Magnetic moments of Ag2NiGe2O6 (Fdd2)

The starting structure is that of Na2ZnSi2O6 (Fdd2), with Zn replaced by Ni, Si replaced by Ge, and Na replaced by Ag.

VASP relaxed the atoms and the lattice in PBE+U, with PBE PAW potentials (O, Ni_pv, Ge_d, Ag), a 520 eV cutoff, Gaussian smearing of 0.05 eV, U = 6.2 eV on Ni d and 4×4×4 k-points along the computed cell's own vectors. r2SCAN was run once at that geometry, with no U, from the same starting spins. The spins are collinear and spin–orbit coupling is left out, so no moment has an orbital part. An atom's moment is the part within a sphere round it, so the atoms' moments needn't add up to the cell's. In a test, such moments on V to Ni lay typically 0.2 to 0.4 μB from measured ordered moments. In a test, a search of spin orders like the one below ended with antiparallel spins for three in four known antiferromagnets, and with parallel ones for seven in eight ferromagnets.

Computing times, on virtual CPUs of a shared Intel Xeon server
Method | k-points | Work | Runs | Total CPU time
PBE+U (VASP) | 4×4×4 | 1 cell of 22 atoms, relaxed | 3 | 2.9 h
r2SCAN (VASP) | 4×4×4 | 1 cell of 22 atoms, fixed geometry | 1 | 97 min
A total includes any relaxation, mostly from another method's geometry, and further runs for band edges, spin states, other properties or references, whose cells and meshes can differ.

The PBE+U formation energy is against the pure elements, each relaxed by the same method but with no U on Ni. It includes the fitted corrections of Wang et al. (2021) that the Materials Project uses: −0.687 eV for each O and −2.541 eV for each Ni. In a test on known compounds, such values lay typically 0.05 eV per atom from measured enthalpies, and over 0.18 in one case of ten. It doesn't show whether the crystal is stable against other compounds.

The crystal is orthorhombic, Fdd2 (No. 43), with a = 7.408 Å, b = 22.597 Å, c = 7.705 Å. These and the sites are of the conventional cell, and the computed one has 22 atoms.

Element | Site | Position | Spin moment in PBE+U (μB) | Spin moment in r2SCAN (μB)
O | 16b | 0.0409, 0.2315, 0.1258 | 0.04 | 0.07
O | 16b | 0.2150, 0.1453, 0.3446 | 0.00 | 0.00
O | 16b | 0.0746, 0.0795, 0.6405 | 0.02 | 0.04
Ni | 8a | 0, 0, 0.7291 | 1.78 | 1.65
Ge | 16b | 0.0054, 0.1659, 0.2410 | 0.01 | 0.01
Ag | 16b | 0.0235, 0.1786, 0.7356 | 0.01 | 0.02

Net spin moment of the 22-atom cell: PBE+U gives 4.00 μB, r2SCAN gives 4.00 μB
Formation energy: PBE+U gives −1.411 eV/atom
Volume: PBE+U gives 14.66 Å³ per atom

In PBE+U the state given has parallel spins, and a gap at the computed k-points. Its spins started with sizes of 3 μB on Ni. The crystal was first relaxed from a start with parallel spins, and one other pattern of signs was then tried at that geometry. The first state is the one given. The other had antiparallel spins that cancel, and lay within 1 meV per atom of Ni of it, above or below. So small a difference leaves the true order open. The relaxation kept the symmetry of the atoms and their starting spins. Any distortions of under 0.02 Å were then averaged out.